Relaxed structures: As2AlB3N6

In As2AlB3N6, every Al atom was replaced by Sc, Y or In. Each began in the structure of As2AlB3N6, and the atoms and the lattice relaxed within its symmetry.

As2AlB3N6 (P3m1), unstable to distortion according to a learned potential, relaxed in PBE+D3(BJ) (VASP):
{"group": "P3m1", "cell": {"a": 2.67, "c": 21.119}, "sites": [["Al", "1a", 0, 0, 0.3835], ["As", "1a", 0, 0, 0.2474], ["As", "1a", 0, 0, 0.7599], ["B", "1a", 0, 0, 0.0879], ["B", "1a", 0, 0, 0.5642], ["B", "1a", 0, 0, 0.9287], ["N", "1b", "1/3", "2/3", 0.3083], ["N", "1b", "1/3", "2/3", 0.5651], ["N", "1b", "1/3", "2/3", 0.9289], ["N", "1c", "2/3", "1/3", 0.0877], ["N", "1c", "2/3", "1/3", 0.4281], ["N", "1c", "2/3", "1/3", 0.7102]]}

As2ScB3N6 (P3m1), held on the lattice of As2AlB3N6, relaxed in PBE+D3(BJ) (VASP):
{"group": "P3m1", "cell": {"a": 2.67, "c": 21.12}, "sites": [["As", "1a", 0, 0, 0.2403], ["As", "1a", 0, 0, 0.7617], ["B", "1a", 0, 0, 0.0829], ["B", "1a", 0, 0, 0.5701], ["B", "1a", 0, 0, 0.9273], ["N", "1b", "1/3", "2/3", 0.2995], ["N", "1b", "1/3", "2/3", 0.5711], ["N", "1b", "1/3", "2/3", 0.9276], ["N", "1c", "2/3", "1/3", 0.0828], ["N", "1c", "2/3", "1/3", 0.4417], ["N", "1c", "2/3", "1/3", 0.7121], ["Sc", "1a", 0, 0, 0.3828]]}
